Relaxed structures: La2Cu3Ga4Al

In La2Cu3Ga4Al, one La atom in 8 was replaced by Y, Ce or Hf. All runs used one cell of 40 atoms, in which the atoms and the lattice relaxed.

La2Cu3Ga4Al (P-4m2), relaxed in HSE06:
{"group": "P-4m2", "cell": {"a": 4.256, "c": 10.503}, "sites": [["Al", "1b", 0.5, 0.5, 0], ["Cu", "1a", 0, 0, 0], ["Cu", "2g", 0, 0.5, 0.3737], ["Ga", "1c", 0.5, 0.5, 0.5], ["Ga", "1d", 0, 0, 0.5], ["Ga", "2g", 0, 0.5, 0.14], ["La", "2g", 0, 0.5, 0.7458]]}

La2Cu3Ga4Al (P-4m2), relaxed in HISS:
{"group": "P-4m2", "cell": {"a": 4.245, "c": 10.493}, "sites": [["Al", "1b", 0.5, 0.5, 0], ["Cu", "1a", 0, 0, 0], ["Cu", "2g", 0, 0.5, 0.3737], ["Ga", "1c", 0.5, 0.5, 0.5], ["Ga", "1d", 0, 0, 0.5], ["Ga", "2g", 0, 0.5, 0.1395], ["La", "2g", 0, 0.5, 0.7459]]}

Y substituting for La in La2Cu3Ga4Al (P-4m2), 1 in 8, relaxed in r2SCAN:
40
Lattice="-8.4204 0 0 0 -8.4155 0 -4.2102 4.2078 10.4611" pbc="T T T"
Cu -8.42 -8.396 0.006
Cu -4.21 -8.377 0.021
Al -6.33 -6.312 0
Al -2.09 -6.312 0
Cu -8.42 -4.227 0.006
Cu -4.21 -4.246 0.021
Al -6.353 -2.104 0.019
Al -2.068 -2.104 0.019
Ga -6.345 -4.228 1.476
Ga -2.075 -4.228 1.476
Ga -6.345 0.02 1.476
Ga -2.075 0.02 1.476
La -4.21 -2.104 2.646
Y -8.42 -6.312 2.651
La -4.21 -6.312 2.684
La -8.42 -2.104 2.695
Cu -6.335 -4.228 3.899
Cu -2.086 -4.228 3.899
Cu -6.335 0.02 3.899
Cu -2.086 0.02 3.899
Ga -10.473 -6.312 5.221
Ga -6.368 -6.312 5.221
Ga -8.42 -4.263 5.222
Ga -4.21 -4.195 5.213
Ga -6.301 -2.104 5.216
Ga -2.119 -2.104 5.216
Ga -4.21 -0.013 5.213
Ga -8.42 0.055 5.222
Cu -8.42 -2.104 6.514
Cu -4.21 -2.104 6.543
Cu -4.21 2.104 6.514
Cu -8.42 2.104 6.627
La -10.523 -4.211 7.789
La -6.318 -4.211 7.789
La -10.523 0.003 7.789
La -6.318 0.003 7.789
Ga -8.42 -2.104 8.985
Ga -4.21 -2.104 8.977
Ga -4.21 2.104 8.979
Ga -8.42 2.104 9.072

Y substituting for La in La2Cu3Ga4Al (P-4m2), 1 in 8, relaxed in PBEsol:
40
Lattice="-8.3536 0 0 0 -8.3485 0 -4.1768 4.1742 10.3648" pbc="T T T"
Cu -8.354 -8.336 0.002
Cu -4.177 -8.308 0.022
Cu -8.354 -4.187 0.002
Cu -4.177 -4.215 0.022
Al -6.308 -2.087 0.018
Al -2.045 -2.087 0.018
Ga -6.294 -4.194 1.473
Ga -2.06 -4.194 1.473
Ga -6.294 0.02 1.473
Ga -2.06 0.02 1.473
Y -8.354 -6.261 2.629
La -4.177 -2.087 2.622
La -4.177 -6.261 2.666
La -8.354 -2.087 2.677
Cu -6.283 -4.193 3.864
Cu -2.07 -4.193 3.864
Cu -6.283 0.019 3.864
Cu -2.07 0.019 3.864
Ga -10.393 -6.261 5.177
Ga -6.314 -6.261 5.177
Ga -8.354 -4.225 5.179
Ga -4.177 -4.16 5.164
Ga -6.25 -2.087 5.168
Ga -2.103 -2.087 5.168
Ga -4.177 -0.014 5.164
Ga -8.354 0.051 5.179
Cu -8.354 -2.087 6.454
Cu -4.177 -2.087 6.486
Cu -4.177 2.087 6.452
Cu -8.354 2.087 6.57
La -10.44 -4.177 7.714
La -6.267 -4.177 7.714
La -10.44 0.003 7.714
La -6.267 0.003 7.714
Ga -8.354 -2.087 8.882
Ga -4.177 -2.087 8.886
Ga -4.177 2.087 8.876
Ga -8.354 2.087 8.982
Al -10.45 -2.087 10.361
Al -6.257 -2.087 10.361

Y substituting for La in La2Cu3Ga4Al (P-4m2), 1 in 8, relaxed in HSE06:
40
Lattice="-8.4678 0 0 0 -8.4603 0 -4.2339 4.2301 10.517" pbc="T T T"
Cu -8.468 -8.445 0.005
Cu -4.234 -8.421 0.02
Cu -4.234 -4.269 0.02
Cu -8.468 -4.246 0.005
Al -6.388 -2.115 0.018
Al -2.08 -2.115 0.018
Ga -6.379 -4.25 1.485
Ga -2.089 -4.25 1.485
Ga -6.379 0.02 1.485
Ga -2.089 0.02 1.485
Y -8.468 -6.345 2.654
La -4.234 -6.345 2.686
La -8.468 -2.115 2.694
La -4.234 -2.115 2.652
Cu -6.37 -4.25 3.915
Cu -2.098 -4.25 3.915
Cu -6.37 0.02 3.915
Cu -2.098 0.02 3.915
Ga -4.234 -4.219 5.24
Ga -6.338 -2.115 5.243
Ga -2.13 -2.115 5.243
Ga -4.234 -0.011 5.24
Ga -10.534 -6.345 5.254
Ga -6.402 -6.345 5.254
Ga -8.468 -4.283 5.254
Ga -8.468 0.053 5.254
Cu -8.468 -2.115 6.554
Cu -4.234 -2.115 6.583
Cu -4.234 2.115 6.555
Cu -8.468 2.115 6.67
La -10.584 -4.232 7.843
La -6.352 -4.232 7.843
La -10.584 0.002 7.843
La -6.352 0.002 7.843
Ga -8.468 -2.115 9.023
Ga -4.234 -2.115 9.025
Ga -4.234 2.115 9.021
Ga -8.468 2.115 9.118
Al -10.595 -2.115 10.514
Al -6.34 -2.115 10.514

Y substituting for La in La2Cu3Ga4Al (P-4m2), 1 in 8, relaxed in HISS:
40
Lattice="-8.4447 0 0 0 -8.4373 0 -4.2224 4.2186 10.5044" pbc="T T T"
Cu -8.445 -8.424 0.006
Cu -4.222 -8.395 0.02
Cu -4.222 -4.261 0.02
Cu -8.445 -4.232 0.006
Al -6.373 -2.109 0.018
Al -2.071 -2.109 0.018
Ga -6.362 -4.239 1.479
Ga -2.083 -4.239 1.479
Ga -6.362 0.02 1.479
Ga -2.083 0.02 1.479
Y -8.445 -6.328 2.648
La -4.222 -2.109 2.646
La -4.222 -6.328 2.685
La -8.445 -2.109 2.692
Cu -6.353 -4.239 3.91
Cu -2.092 -4.239 3.91
Cu -6.353 0.021 3.91
Cu -2.092 0.021 3.91
Ga -10.498 -6.328 5.247
Ga -6.391 -6.328 5.247
Ga -8.445 -4.278 5.247
Ga -4.222 -4.203 5.234
Ga -6.316 -2.109 5.237
Ga -2.129 -2.109 5.237
Ga -4.222 -0.016 5.234
Ga -8.445 0.059 5.247
Cu -8.445 -2.109 6.54
Cu -4.222 2.109 6.541
Cu -4.222 -2.109 6.58
Cu -8.445 2.109 6.668
La -10.555 -4.221 7.835
La -6.335 -4.221 7.835
La -10.555 0.002 7.835
La -6.335 0.002 7.835
Ga -8.445 -2.109 9.013
Ga -4.222 -2.109 9.022
Ga -4.222 2.109 9.012
Ga -8.445 2.109 9.116
Al -10.564 -2.109 10.502
Al -6.326 -2.109 10.502

Hf substituting for La in La2Cu3Ga4Al (P-4m2), 1 in 8, relaxed in r2SCAN:
40
Lattice="-8.372 0 0 0 -8.3736 0 -4.186 4.1868 10.4379" pbc="T T T"
Cu -8.372 -8.302 0.012
Cu -4.186 -8.313 0.049
Al -6.346 -6.28 0.009
Al -2.026 -6.28 0.009
Cu -8.372 -4.259 0.012
Cu -4.186 -4.247 0.049
Al -6.337 -2.093 0.044
Al -2.035 -2.093 0.044
Ga -6.354 -4.238 1.498
Ga -2.018 -4.238 1.498
Ga -6.354 0.051 1.498
Ga -2.018 0.051 1.498
Hf -8.372 -6.28 2.619
La -4.186 -2.093 2.616
La -4.186 -6.28 2.677
La -8.372 -2.093 2.704
Cu -6.323 -4.232 3.878
Cu -2.049 -4.232 3.878
Cu -6.323 0.046 3.878
Cu -2.049 0.046 3.878
Ga -10.36 -6.28 5.196
Ga -6.384 -6.28 5.196
Ga -8.372 -4.294 5.195
Ga -4.186 -4.165 5.174
Ga -6.256 -2.093 5.184
Ga -2.116 -2.093 5.184
Ga -4.186 -0.022 5.174
Ga -8.372 0.107 5.195
Cu -8.372 -2.093 6.478
Cu -4.186 -2.093 6.502
Cu -4.186 2.093 6.471
Cu -8.372 2.093 6.68
La -10.457 -4.195 7.765
La -6.287 -4.195 7.765
La -10.457 0.009 7.765
La -6.287 0.009 7.765
Ga -4.186 -2.093 8.905
Ga -8.372 -2.093 8.984
Ga -4.186 2.093 8.963
Ga -8.372 2.093 9.115

Hf substituting for La in La2Cu3Ga4Al (P-4m2), 1 in 8, relaxed in PBEsol:
40
Lattice="-8.3065 0 0 0 -8.3079 0 -4.1532 4.1539 10.3507" pbc="T T T"
Cu 0 -8.253 0.001
Al -6.285 -6.231 0.002
Al -2.022 -6.231 0.002
Cu 0 -4.209 0.001
Al -6.297 -2.077 0.044
Al -2.009 -2.077 0.044
Cu -4.153 -8.245 0.051
Cu -4.153 -4.217 0.051
Ga -6.305 -4.204 1.492
Ga -2.002 -4.204 1.492
Ga -6.305 0.05 1.492
Ga -2.002 0.05 1.492
Hf -8.306 -6.231 2.624
La -4.153 -2.077 2.592
La -4.153 -6.231 2.66
La -8.306 -2.077 2.689
Cu -6.273 -4.198 3.847
Cu -2.034 -4.198 3.847
Cu -6.273 0.044 3.847
Cu -2.034 0.044 3.847
Ga -4.153 -4.133 5.129
Ga -6.208 -2.077 5.139
Ga -2.099 -2.077 5.139
Ga -4.153 -0.021 5.129
Ga -10.288 -6.231 5.16
Ga -6.325 -6.231 5.16
Ga -8.306 -4.249 5.163
Ga -8.306 0.095 5.163
Cu -8.306 -2.077 6.429
Cu -4.153 -2.077 6.449
Cu -4.153 2.077 6.417
Cu -8.306 2.077 6.626
La -10.376 -4.162 7.697
La -6.237 -4.162 7.697
La -10.376 0.008 7.697
La -6.237 0.008 7.697
Ga -4.153 -2.077 8.824
Ga -8.306 -2.077 8.886
Ga -4.153 2.077 8.861
Ga -8.306 2.077 9.034

Hf substituting for La in La2Cu3Ga4Al (P-4m2), 1 in 8, relaxed in HSE06:
40
Lattice="-8.4188 0 0 0 -8.4188 0 -4.2094 4.2094 10.4923" pbc="T T T"
Cu -8.419 -8.358 0.008
Cu -4.209 -8.354 0.048
Al -6.369 -6.314 0.005
Al -2.05 -6.314 0.005
Cu -8.419 -4.27 0.008
Cu -4.209 -4.275 0.048
Al -6.374 -2.105 0.045
Al -2.045 -2.105 0.045
Ga -6.391 -4.262 1.507
Ga -2.028 -4.262 1.507
Ga -6.391 0.053 1.507
Ga -2.028 0.053 1.507
Hf -8.419 -6.314 2.619
La -4.209 -2.105 2.615
La -4.209 -6.314 2.684
La -8.419 -2.105 2.701
Cu -6.356 -4.254 3.895
Cu -2.063 -4.254 3.895
Cu -6.356 0.044 3.895
Cu -2.063 0.044 3.895
Ga -10.414 -6.314 5.224
Ga -6.424 -6.314 5.224
Ga -8.419 -4.318 5.223
Ga -4.209 -4.185 5.203
Ga -6.289 -2.105 5.211
Ga -2.129 -2.105 5.211
Ga -4.209 -0.024 5.203
Ga -8.419 0.108 5.223
Cu -8.419 -2.105 6.513
Cu -4.209 -2.105 6.548
Cu -4.209 2.105 6.507
Cu -8.419 2.105 6.726
La -10.517 -4.218 7.818
La -6.321 -4.218 7.818
La -10.517 0.009 7.818
La -6.321 0.009 7.818
Ga -8.419 -2.105 9.015
Ga -4.209 -2.105 8.96
Ga -4.209 2.105 9.002
Ga -8.419 2.105 9.165

Hf substituting for La in La2Cu3Ga4Al (P-4m2), 1 in 8, relaxed in HISS:
40
Lattice="-8.3971 0 0 0 -8.3969 0 -4.1985 4.1984 10.4729" pbc="T T T"
Cu -8.397 -8.34 0.011
Cu -4.199 -8.327 0.048
Al -6.348 -6.298 0.006
Al -2.049 -6.298 0.006
Cu -8.397 -4.256 0.011
Cu -4.199 -4.268 0.048
Al -6.36 -2.099 0.045
Al -2.037 -2.099 0.045
Ga -6.377 -4.252 1.502
Ga -2.02 -4.252 1.502
Ga -6.377 0.054 1.502
Ga -2.02 0.054 1.502
Hf -8.397 -6.298 2.61
La -4.199 -2.099 2.605
La -4.199 -6.298 2.682
La -8.397 -2.099 2.698
Cu -6.339 -4.243 3.888
Cu -2.058 -4.243 3.888
Cu -6.339 0.044 3.888
Cu -2.058 0.044 3.888
Ga -10.377 -6.298 5.213
Ga -6.417 -6.298 5.213
Ga -8.397 -4.317 5.211
Ga -4.199 -4.167 5.194
Ga -6.266 -2.099 5.202
Ga -2.131 -2.099 5.202
Ga -4.199 -0.032 5.194
Ga -8.397 0.118 5.211
Cu -8.397 -2.099 6.488
Cu -4.199 -2.099 6.544
Cu -4.199 2.099 6.483
Cu -8.397 2.099 6.72
La -10.49 -4.207 7.806
La -6.305 -4.207 7.806
La -10.49 0.009 7.806
La -6.305 0.009 7.806
Ga -8.397 -2.099 8.997
Ga -4.199 -2.099 8.955
Ga -4.199 2.099 8.987
Ga -8.397 2.099 9.157
